Relaxed structures: Co2ZrSi2

One point defect at a time was put into Co2ZrSi2: Si vacancy; Co vacancy; Zr-on-Co antisite. The perfect cell has 25 atoms. Its lattice was held, and the atoms relaxed.

A neutral Zr-on-Co antisite in Co2ZrSi2 (I4/mmm), 25-atom cell, relaxed in PBEsol (VASP):
{"group": "I-4", "cell": {"a": 8.284, "c": 9.582}, "sites": [["Co", "2d", 0, 0.5, 0.75], ["Co", "8g", 0.0965, 0.7964, 0.2558], ["Co", "8g", 0.1038, 0.8013, 0.7446], ["Si", "4e", 0, 0, 0.379], ["Si", "8g", 0.0986, 0.2933, 0.8683], ["Si", "8g", 0.1082, 0.2792, 0.1053], ["Zr", "2a", 0, 0, 0], ["Zr", "2c", 0, 0.5, 0.25], ["Zr", "8g", 0.0958, 0.3013, 0.5098]]}
